Relaxed structures: Sc3InGaN5

In Sc3InGaN5, every Sc atom was replaced by Al, Y or Lu. Each began in the structure of Sc3InGaN5, and the atoms and the lattice relaxed within its symmetry.

Lu3InGaN5 (R3m), held on the lattice of Sc3InGaN5, relaxed in LDA:
{"group": "R3m", "cell": {"a": 3.148, "c": 37.701}, "sites": [["Ga", "3a", 0, 0, 0.8997], ["In", "3a", 0, 0, 0.1013], ["Lu", "3a", 0, 0, 0.296], ["Lu", "3a", 0, 0, 0.5031], ["Lu", "3a", 0, 0, 0.6998], ["N", "3a", 0, 0, 0.2039], ["N", "3a", 0, 0, 0.4003], ["N", "3a", 0, 0, 0.5954], ["N", "3a", 0, 0, 0.8025], ["N", "3a", 0, 0, 0.9979]]}
